ScInAl2Sb4 (P4/mmm)

ScInAl2Sb4 was modelled from ScInAl2N4 (P4/mmm; itself made from ScN by substitution) by replacing N by Sb.

VASP relaxed the cell in PBEsol, with PBE PAW potentials (Al, Sc_sv, In_d, Sb), a 520 eV cutoff, Gaussian smearing of 0.1 eV. A copy was also relaxed with the machine-learned potential MACE-MPA-0.

Computing times, on virtual CPUs of a shared server
Method | k-points | One run
PBEsol (VASP) | 10×10×4 | 3.4 min on 1 CPU
rSCAN (VASP) | 10×10×4 | 9.4 min on 1 CPU
MACE-MPA-0 | n/a | under 1 s on 1 CPU
One run is the wall time to compute the 8-atom cell from scratch, at fixed geometry with those k-points, plus any analysis of its bands, orbitals and charges, which differs between methods.

A machine-learned potential finds that this structure, once disturbed, distorts and gains at least 45 meV per atom. The density of states is a broadened average over interpolated bands, and can be 20% or more from the value at the Fermi level itself.

The crystal is tetragonal (P4/mmm). Its primitive cell in fractional coordinates:
a, b, c = 4.099, 4.099, 11.816 Å; α, β, γ = 90°, 90°, 90°
Sb 0 0 0.2527
Sb 0.5 0.5 0.5
Sb 0 0 0.7473
Sb 0.5 0.5 0
Al 0.5 0.5 0.2452
Al 0.5 0.5 0.7548
Sc 0 0 0.5
In 0 0 0

Property | Method and value
Formation energy (eV/atom) | PBEsol gives −0.158, MACE-MPA-0 gives −0.141
Volume per atom (Å³) | PBEsol gives 24.82, MACE-MPA-0 gives 25.73
Bulk modulus (GPa) | MACE-MPA-0 gives 52
Density of states at E_F (states/eV per atom) | PBEsol gives 0.45

It has no band gap in PBEsol. With 13×13×5 k-points in place of 10×10×4, PBEsol gives a density of states at E_F of 0.51 states/eV per atom.

At 0 K, MACE-MPA-0 finds it unstable, with imaginary vibration at the zone centre (down to 49i cm⁻¹).